Relaxed structures: Sn

Biaxial strain was applied to pure Sn in the (110) plane. Positive strain is tensile. The atoms and the rest of the lattice relaxed, so that the only stress is the imposed one.

Sn (I41/amd), -0.5% biaxial strain in the (110) plane, relaxed in PBEsol (VASP):
{"group": "Fddd", "origin": 2, "cell": {"a": 3.151, "b": 8.197, "c": 8.27}, "sites": [["Sn", "8b", 0.125, 0.125, 0.625]]}

Sn (I41/amd), +0.5% biaxial strain in the (110) plane, relaxed in PBEsol (VASP):
{"group": "Fddd", "origin": 2, "cell": {"a": 3.183, "b": 8.207, "c": 8.279}, "sites": [["Sn", "8a", 0.125, 0.125, 0.125]]}

Sn (I41/amd), +1% biaxial strain in the (110) plane, relaxed in PBEsol (VASP):
{"group": "Fddd", "origin": 2, "cell": {"a": 3.199, "b": 8.176, "c": 8.32}, "sites": [["Sn", "8a", 0.125, 0.125, 0.125]]}

Sn (I41/amd), +1% biaxial strain in the (110) plane, other dimensions held, relaxed in PBEsol (VASP):
{"group": "Fddd", "origin": 2, "cell": {"a": 3.199, "b": 8.238, "c": 8.32}, "sites": [["Sn", "8a", 0.125, 0.125, 0.125]]}
